Relaxed structures: ZrTaC2

One point defect at a time was put into ZrTaC2: C vacancy (next to 6 Ta); Ta vacancy; B interstitial. The perfect cell has 32 atoms. Its lattice was held, and the atoms relaxed.

ZrTaC2 (R-3m), relaxed in r2SCAN:
{"group": "R-3m", "cell": {"a": 3.236, "c": 31.785}, "sites": [["C", "3a", 0, 0, 0], ["C", "3b", 0, 0, 0.5], ["C", "6c", 0, 0, 0.2456], ["Ta", "6c", 0, 0, 0.1268], ["Zr", "6c", 0, 0, 0.3763]]}

ZrTaC2 (R-3m), relaxed in r2SCAN+SOC:
{"group": "R-3m", "cell": {"a": 3.235, "c": 31.777}, "sites": [["C", "3a", 0, 0, 0], ["C", "3b", 0, 0, 0.5], ["C", "6c", 0, 0, 0.2456], ["Ta", "6c", 0, 0, 0.1268], ["Zr", "6c", 0, 0, 0.3763]]}

A neutral C vacancy (next to 6 Ta) in ZrTaC2 (R-3m), 32-atom cell, relaxed in r2SCAN:
{"group": "R-3m", "cell": {"a": 6.472, "c": 31.785}, "sites": [["C", "3b", 0, 0, 0.5], ["C", "6c", 0, 0, 0.2558], ["C", "9d", 0, 0.5, 0.5], ["C", "9e", 0, 0.5, 0], ["C", "18h", 0.0015, 0.5007, 0.7454], ["Ta", "6c", 0, 0, 0.3731], ["Ta", "18h", 0.0104, 0.5052, 0.3736], ["Zr", "6c", 0, 0, 0.1227], ["Zr", "18h", 0.0012, 0.5006, 0.1239]]}

A neutral C vacancy (next to 6 Ta) in ZrTaC2 (R-3m), 32-atom cell, relaxed in PBEsol:
{"group": "R-3m", "cell": {"a": 6.427, "c": 31.575}, "sites": [["C", "3b", 0, 0, 0.5], ["C", "6c", 0, 0, 0.2555], ["C", "9d", 0, 0.5, 0.5], ["C", "9e", 0, 0.5, 0], ["C", "18h", 0.0016, 0.5008, 0.7456], ["Ta", "6c", 0, 0, 0.373], ["Ta", "18h", 0.0101, 0.505, 0.3738], ["Zr", "6c", 0, 0, 0.1228], ["Zr", "18h", 0.0012, 0.5006, 0.1238]]}

A neutral C vacancy (next to 6 Ta) in ZrTaC2 (R-3m), 32-atom cell, relaxed in r2SCAN+SOC:
{"group": "R-3m", "cell": {"a": 6.471, "c": 31.777}, "sites": [["C", "3a", 0, 0, 0], ["C", "6c", 0, 0, 0.2442], ["C", "9d", 0, 0.5, 0.5], ["C", "9e", 0, 0.5, 0], ["C", "18h", 0.0017, 0.5008, 0.2454], ["Ta", "6c", 0, 0, 0.127], ["Ta", "18h", 0.0105, 0.5053, 0.8736], ["Zr", "6c", 0, 0, 0.3774], ["Zr", "18h", 0.0012, 0.5006, 0.6239]]}

A neutral Ta vacancy in ZrTaC2 (R-3m), 32-atom cell, relaxed in r2SCAN:
{"group": "R3m", "cell": {"a": 6.472, "c": 31.785}, "sites": [["C", "3a", 0, 0, 0.0006], ["C", "3a", 0, 0, 0.2448], ["C", "3a", 0, 0, 0.4995], ["C", "3a", 0, 0, 0.7546], ["C", "9b", 0.0009, 0.5005, 0.2461], ["C", "9b", 0.0095, 0.5047, 0.5019], ["C", "9b", 0.1672, 0.3343, 0.333], ["C", "9b", 0.1741, 0.3483, 0.087], ["Ta", "3a", 0, 0, 0.8739], ["Ta", "9b", 0.0066, 0.5033, 0.1254], ["Ta", "9b", 0.0078, 0.5039, 0.8713], ["Zr", "3a", 0, 0, 0.3749], ["Zr", "3a", 0, 0, 0.6237], ["Zr", "9b", 0.001, 0.5005, 0.6241], ["Zr", "9b", 0.1682, 0.3364, 0.7117]]}

A neutral Ta vacancy in ZrTaC2 (R-3m), 32-atom cell, relaxed in PBEsol:
{"group": "R3m", "cell": {"a": 6.427, "c": 31.575}, "sites": [["C", "3a", 0, 0, 0.0006], ["C", "3a", 0, 0, 0.2452], ["C", "3a", 0, 0, 0.4996], ["C", "3a", 0, 0, 0.7544], ["C", "9b", 0.0008, 0.5004, 0.2461], ["C", "9b", 0.0078, 0.5039, 0.5013], ["C", "9b", 0.1672, 0.3344, 0.3331], ["C", "9b", 0.1731, 0.3461, 0.087], ["Ta", "3a", 0, 0, 0.8741], ["Ta", "9b", 0.005, 0.5025, 0.1256], ["Ta", "9b", 0.0065, 0.5033, 0.8715], ["Zr", "3a", 0, 0, 0.375], ["Zr", "3a", 0, 0, 0.6236], ["Zr", "9b", 0.0008, 0.5004, 0.624], ["Zr", "9b", 0.168, 0.3361, 0.7115]]}

A neutral Ta vacancy in ZrTaC2 (R-3m), 32-atom cell, relaxed in r2SCAN+SOC:
{"group": "R3m", "cell": {"a": 6.471, "c": 31.777}, "sites": [["C", "3a", 0, 0, 0.0006], ["C", "3a", 0, 0, 0.2448], ["C", "3a", 0, 0, 0.4995], ["C", "3a", 0, 0, 0.7547], ["C", "9b", 0.001, 0.5005, 0.246], ["C", "9b", 0.0095, 0.5047, 0.5019], ["C", "9b", 0.1672, 0.3343, 0.333], ["C", "9b", 0.1741, 0.3481, 0.0871], ["Ta", "3a", 0, 0, 0.8738], ["Ta", "9b", 0.0066, 0.5033, 0.1254], ["Ta", "9b", 0.0078, 0.5039, 0.8713], ["Zr", "3a", 0, 0, 0.375], ["Zr", "3a", 0, 0, 0.6236], ["Zr", "9b", 0.001, 0.5005, 0.6241], ["Zr", "9b", 0.1682, 0.3364, 0.7117]]}

A neutral B interstitial in ZrTaC2 (R-3m), 32-atom cell, relaxed in r2SCAN:
{"group": "R3m", "cell": {"a": 6.472, "c": 31.785}, "sites": [["B", "3a", 0, 0, 0.6758], ["C", "3a", 0, 0, 0.0015], ["C", "3a", 0, 0, 0.2461], ["C", "3a", 0, 0, 0.5003], ["C", "3a", 0, 0, 0.7581], ["C", "9b", 0.0001, 0.5001, 0.5003], ["C", "9b", 0.1687, 0.3374, 0.0889], ["C", "9b", 0.1716, 0.3431, 0.5779], ["C", "9b", 0.185, 0.37, 0.3336], ["Ta", "3a", 0, 0, 0.1274], ["Ta", "3a", 0, 0, 0.8746], ["Ta", "9b", 0.0105, 0.5052, 0.8721], ["Ta", "9b", 0.1678, 0.3357, 0.461], ["Zr", "3a", 0, 0, 0.3785], ["Zr", "3a", 0, 0, 0.6103], ["Zr", "9b", 0.0013, 0.5007, 0.6244], ["Zr", "9b", 0.1719, 0.3438, 0.7136]]}

A neutral B interstitial in ZrTaC2 (R-3m), 32-atom cell, relaxed in PBEsol:
{"group": "R3m", "cell": {"a": 6.427, "c": 31.575}, "sites": [["B", "3a", 0, 0, 0.6765], ["C", "3a", 0, 0, 0.0015], ["C", "3a", 0, 0, 0.2464], ["C", "3a", 0, 0, 0.5003], ["C", "3a", 0, 0, 0.7574], ["C", "9b", 0.0004, 0.5002, 0.5003], ["C", "9b", 0.1687, 0.3375, 0.0888], ["C", "9b", 0.1714, 0.3427, 0.578], ["C", "9b", 0.185, 0.3701, 0.3337], ["Ta", "3a", 0, 0, 0.1274], ["Ta", "3a", 0, 0, 0.8743], ["Ta", "9b", 0.0095, 0.5048, 0.8723], ["Ta", "9b", 0.1676, 0.3352, 0.4608], ["Zr", "3a", 0, 0, 0.3782], ["Zr", "3a", 0, 0, 0.6108], ["Zr", "9b", 0.0014, 0.5007, 0.6244], ["Zr", "9b", 0.1725, 0.345, 0.7136]]}

A neutral B interstitial in ZrTaC2 (R-3m), 32-atom cell, relaxed in r2SCAN+SOC:
{"group": "R3m", "cell": {"a": 6.471, "c": 31.777}, "sites": [["B", "3a", 0, 0, 0.6758], ["C", "3a", 0, 0, 0.0015], ["C", "3a", 0, 0, 0.2461], ["C", "3a", 0, 0, 0.5003], ["C", "3a", 0, 0, 0.7581], ["C", "9b", 0.0002, 0.5001, 0.5003], ["C", "9b", 0.1688, 0.3375, 0.0889], ["C", "9b", 0.1716, 0.3432, 0.5779], ["C", "9b", 0.185, 0.3701, 0.3336], ["Ta", "3a", 0, 0, 0.1274], ["Ta", "3a", 0, 0, 0.8746], ["Ta", "9b", 0.0106, 0.5053, 0.8721], ["Ta", "9b", 0.1678, 0.3357, 0.461], ["Zr", "3a", 0, 0, 0.3786], ["Zr", "3a", 0, 0, 0.6102], ["Zr", "9b", 0.0013, 0.5007, 0.6244], ["Zr", "9b", 0.1719, 0.3438, 0.7136]]}
